Relaxed structures: La3YO6

In La3YO6, one Y atom in 4 (site 1 of 2) was replaced by Ti, Hf or Pb. All runs used one cell of 40 atoms, in which the atoms and the lattice relaxed.

La3YO6 (R-3), relaxed in r2SCAN+rVV10:
{"group": "R-3", "cell": {"a": 10.121, "c": 11.738}, "sites": [["La", "18f", 0.0385, 0.7723, 0.2087], ["O", "18f", 0.0274, 0.8427, 0.8776], ["O", "18f", 0.0298, 0.8179, 0.4056], ["Y", "3a", 0, 0, 0], ["Y", "3b", 0, 0, 0.5]]}

La3YO6 (R-3), relaxed in r2SCAN0:
{"group": "R-3", "cell": {"a": 10.111, "c": 11.749}, "sites": [["La", "18f", 0.0384, 0.7723, 0.2089], ["O", "18f", 0.0273, 0.8429, 0.8776], ["O", "18f", 0.0304, 0.8182, 0.4057], ["Y", "3a", 0, 0, 0], ["Y", "3b", 0, 0, 0.5]]}

Ti substituting for Y (site 1 of 2) in La3YO6 (R-3), 1 in 4, spin-polarized, relaxed in r2SCAN:
{"group": "R-3", "cell": {"a": 10.173, "c": 22.893}, "sites": [["La", "18f", 0.0383, 0.7707, 0.3971], ["La", "18f", 0.0398, 0.7764, 0.9003], ["O", "18f", 0.0258, 0.8489, 0.0541], ["O", "18f", 0.0283, 0.842, 0.5615], ["O", "18f", 0.0326, 0.8186, 0.798], ["O", "18f", 0.0328, 0.8209, 0.2974], ["Ti", "3a", 0, 0, 0], ["Y", "3b", 0, 0, 0.5], ["Y", "6c", 0, 0, 0.2489]]}

Ti substituting for Y (site 1 of 2) in La3YO6 (R-3), 1 in 4, spin-polarized, relaxed in PBEsol:
{"group": "R-3", "cell": {"a": 10.096, "c": 22.684}, "sites": [["La", "18f", 0.0383, 0.7707, 0.3973], ["La", "18f", 0.04, 0.7764, 0.9006], ["O", "18f", 0.0259, 0.8491, 0.0537], ["O", "18f", 0.028, 0.8416, 0.5618], ["O", "18f", 0.0333, 0.8182, 0.7979], ["O", "18f", 0.0336, 0.8208, 0.2971], ["Ti", "3a", 0, 0, 0], ["Y", "3b", 0, 0, 0.5], ["Y", "6c", 0, 0, 0.2487]]}

Ti substituting for Y (site 1 of 2) in La3YO6 (R-3), 1 in 4, spin-polarized, relaxed in r2SCAN+rVV10:
{"group": "R-3", "cell": {"a": 10.156, "c": 22.76}, "sites": [["La", "18f", 0.0383, 0.7706, 0.3974], ["La", "18f", 0.0399, 0.7763, 0.9006], ["O", "18f", 0.0259, 0.8487, 0.0539], ["O", "18f", 0.0282, 0.8416, 0.5615], ["O", "18f", 0.0324, 0.8186, 0.7981], ["O", "18f", 0.0327, 0.8211, 0.2974], ["Ti", "3a", 0, 0, 0], ["Y", "3b", 0, 0, 0.5], ["Y", "6c", 0, 0, 0.2488]]}

Ti substituting for Y (site 1 of 2) in La3YO6 (R-3), 1 in 4, spin-polarized, relaxed in r2SCAN0:
{"group": "R-3", "cell": {"a": 10.135, "c": 22.846}, "sites": [["La", "18f", 0.0382, 0.7707, 0.397], ["La", "18f", 0.0397, 0.7763, 0.9001], ["O", "18f", 0.0258, 0.8489, 0.0545], ["O", "18f", 0.0284, 0.8423, 0.5616], ["O", "18f", 0.0324, 0.8184, 0.7979], ["O", "18f", 0.0325, 0.8206, 0.2973], ["Ti", "3a", 0, 0, 0], ["Y", "3b", 0, 0, 0.5], ["Y", "6c", 0, 0, 0.2489]]}

Hf substituting for Y (site 1 of 2) in La3YO6 (R-3), 1 in 4, relaxed in r2SCAN:
{"group": "R-3", "cell": {"a": 10.118, "c": 23.5}, "sites": [["Hf", "3a", 0, 0, 0], ["La", "18f", 0.0376, 0.7739, 0.8956], ["La", "18f", 0.0377, 0.773, 0.3945], ["O", "18f", 0.026, 0.8493, 0.0545], ["O", "18f", 0.0288, 0.8434, 0.5616], ["O", "18f", 0.0313, 0.8177, 0.296], ["O", "18f", 0.0322, 0.8126, 0.7961], ["Y", "3b", 0, 0, 0.5], ["Y", "6c", 0, 0, 0.2487]]}

Hf substituting for Y (site 1 of 2) in La3YO6 (R-3), 1 in 4, relaxed in PBEsol:
{"group": "R-3", "cell": {"a": 10.038, "c": 23.315}, "sites": [["Hf", "3a", 0, 0, 0], ["La", "18f", 0.0377, 0.7739, 0.8956], ["La", "18f", 0.0378, 0.7732, 0.3945], ["O", "18f", 0.026, 0.8488, 0.0549], ["O", "18f", 0.0286, 0.8432, 0.5618], ["O", "18f", 0.0317, 0.8172, 0.2957], ["O", "18f", 0.0325, 0.8123, 0.7959], ["Y", "3b", 0, 0, 0.5], ["Y", "6c", 0, 0, 0.2486]]}

Hf substituting for Y (site 1 of 2) in La3YO6 (R-3), 1 in 4, relaxed in r2SCAN+rVV10:
{"group": "R-3", "cell": {"a": 10.088, "c": 23.429}, "sites": [["Hf", "3a", 0, 0, 0], ["La", "18f", 0.0376, 0.7739, 0.8957], ["La", "18f", 0.0376, 0.7729, 0.3945], ["O", "18f", 0.026, 0.8491, 0.0544], ["O", "18f", 0.0288, 0.8432, 0.5616], ["O", "18f", 0.0307, 0.8174, 0.2959], ["O", "18f", 0.0317, 0.8123, 0.7961], ["Y", "3b", 0, 0, 0.5], ["Y", "6c", 0, 0, 0.2486]]}

Hf substituting for Y (site 1 of 2) in La3YO6 (R-3), 1 in 4, relaxed in HSE06:
{"group": "R-3", "cell": {"a": 10.078, "c": 23.51}, "sites": [["Hf", "3a", 0, 0, 0], ["La", "18f", 0.0374, 0.7745, 0.8952], ["La", "18f", 0.0379, 0.7732, 0.3943], ["O", "18f", 0.026, 0.8491, 0.0545], ["O", "18f", 0.0291, 0.8437, 0.5618], ["O", "18f", 0.0316, 0.8181, 0.2959], ["O", "18f", 0.0327, 0.8109, 0.7958], ["Y", "3b", 0, 0, 0.5], ["Y", "6c", 0, 0, 0.2481]]}

Pb substituting for Y (site 1 of 2) in La3YO6 (R-3), 1 in 4, spin-polarized, relaxed in r2SCAN:
{"group": "R-3", "cell": {"a": 10.193, "c": 23.515}, "sites": [["La", "18f", 0.0387, 0.7719, 0.8956], ["La", "18f", 0.0405, 0.7745, 0.3961], ["O", "18f", 0.027, 0.8427, 0.5609], ["O", "18f", 0.028, 0.8386, 0.0641], ["O", "18f", 0.0307, 0.8185, 0.2973], ["O", "18f", 0.0307, 0.8192, 0.7972], ["Pb", "3a", 0, 0, 0], ["Y", "3b", 0, 0, 0.5], ["Y", "6c", 0, 0, 0.25]]}

Pb substituting for Y (site 1 of 2) in La3YO6 (R-3), 1 in 4, spin-polarized, relaxed in PBEsol:
{"group": "R-3", "cell": {"a": 10.112, "c": 23.346}, "sites": [["La", "18f", 0.0388, 0.7719, 0.8955], ["La", "18f", 0.0408, 0.7747, 0.3962], ["O", "18f", 0.0271, 0.8426, 0.5612], ["O", "18f", 0.0281, 0.8382, 0.0645], ["O", "18f", 0.0311, 0.818, 0.2971], ["O", "18f", 0.0312, 0.8187, 0.797], ["Pb", "3a", 0, 0, 0], ["Y", "3b", 0, 0, 0.5], ["Y", "6c", 0, 0, 0.25]]}

Pb substituting for Y (site 1 of 2) in La3YO6 (R-3), 1 in 4, spin-polarized, relaxed in r2SCAN+rVV10:
{"group": "R-3", "cell": {"a": 10.171, "c": 23.398}, "sites": [["La", "18f", 0.0388, 0.7719, 0.8958], ["La", "18f", 0.0406, 0.7744, 0.3963], ["O", "18f", 0.0272, 0.8426, 0.5609], ["O", "18f", 0.028, 0.8385, 0.0639], ["O", "18f", 0.0301, 0.8182, 0.2974], ["O", "18f", 0.0303, 0.8189, 0.7973], ["Pb", "3a", 0, 0, 0], ["Y", "3b", 0, 0, 0.5], ["Y", "6c", 0, 0, 0.25]]}

Pb substituting for Y (site 1 of 2) in La3YO6 (R-3), 1 in 4, spin-polarized, relaxed in r2SCAN0:
{"group": "R-3", "cell": {"a": 10.154, "c": 23.431}, "sites": [["La", "18f", 0.0387, 0.7721, 0.8957], ["La", "18f", 0.0403, 0.7742, 0.3961], ["O", "18f", 0.027, 0.8428, 0.561], ["O", "18f", 0.0279, 0.8395, 0.0636], ["O", "18f", 0.0306, 0.8184, 0.2973], ["O", "18f", 0.0307, 0.819, 0.7972], ["Pb", "3a", 0, 0, 0], ["Y", "3b", 0, 0, 0.5], ["Y", "6c", 0, 0, 0.2499]]}

Pb substituting for Y (site 1 of 2) in La3YO6 (R-3), 1 in 4, spin-polarized, relaxed in HSE06:
{"group": "R-3", "cell": {"a": 10.154, "c": 23.508}, "sites": [["La", "18f", 0.0386, 0.7721, 0.8954], ["La", "18f", 0.0403, 0.7744, 0.3959], ["O", "18f", 0.0268, 0.8427, 0.5611], ["O", "18f", 0.0279, 0.8392, 0.0641], ["O", "18f", 0.0311, 0.8184, 0.2973], ["O", "18f", 0.0311, 0.8191, 0.7972], ["Pb", "3a", 0, 0, 0], ["Y", "3b", 0, 0, 0.5], ["Y", "6c", 0, 0, 0.2499]]}
